Crystal record: Nb4VGa3 (I4/mcm)

The starting structure is a calculated one from the Alexandria database (agm006095526).

How was it computed?
The geometry is from r2SCAN (our DFT code, 500 eV cutoff) under symmetry constraints. Single-point runs followed with the hybrid HSE06 (our DFT code). Values from PBEsol (our DFT code) and the machine-learned potential MACE-MPA-0 follow a separate relaxation.

Computing times, on virtual CPUs of a shared AMD EPYC server
Method | k-points | One run
r2SCAN (our DFT code) | 7×7×7 | 83 s on 2 CPUs
r2SCAN (VASP) | 7×7×7 | not given
PBEsol (our DFT code) | 7×7×7 | 59 s on 2 CPUs
r2SCAN+SOC (our DFT code) | 7×7×7 | 2.5 min on 4 CPUs
HSE06 (our DFT code) | 7×7×7 | 92 s on 16 CPUs
HISS (our DFT code) | 7×7×7 | 2.1 min on 16 CPUs
MACE-MPA-0 | n/a | under 1 s on 1 CPU
One run is the wall time to compute the 16-atom cell from scratch, at fixed geometry with those k-points, plus any analysis of its bands, orbitals and charges, which differs between methods.

HSE06 tends to make a metal's bands too wide and its moments too large, so a GGA is often nearer to measurement. The density of states is a broadened average over interpolated bands, and can be 20% or more from the value at the Fermi level itself.

Where are the atoms?
data_Nb4VGa3
_symmetry_space_group_name_H-M 'I4/mcm'
_symmetry_Int_Tables_number 140
_cell_length_a 10.182
_cell_length_b 10.182
_cell_length_c 4.997
_cell_angle_alpha 90
_cell_angle_beta 90
_cell_angle_gamma 90
loop_
_atom_site_label
_atom_site_fract_x
_atom_site_fract_y
_atom_site_fract_z
V1 0 0.5 0.25
Ga1 0 0 0.25
Ga2 0.3425 0.1575 0
Nb1 0.0794 0.2228 0

What does the calculation predict?
Formation energy (eV/atom): r2SCAN gives −0.401, PBEsol gives −0.363, MACE-MPA-0 gives −0.365
Volume per atom (Å³): r2SCAN gives 16.19, PBEsol gives 15.84, MACE-MPA-0 gives 16.30
Bulk modulus (GPa): PBEsol gives 181, MACE-MPA-0 gives 171
Density of states within 0.4 eV of E_F (states/eV per atom): r2SCAN gives 0.63, HSE06 gives 0.45, PBEsol gives 0.71
Shear modulus (GPa): PBEsol gives 95, MACE-MPA-0 gives 81
Debye temperature from elasticity (K): PBEsol gives 448, MACE-MPA-0 gives 417
Highest phonon at Γ (cm⁻¹): PBEsol gives 322, MACE-MPA-0 gives 293

It has no band gap in r2SCAN, and the states at the Fermi level are mainly Nb d and V d. It has none in HSE06 or HISS either.

What is known of its stability?
At 0 K, PBEsol finds no imaginary vibration at the zone centre.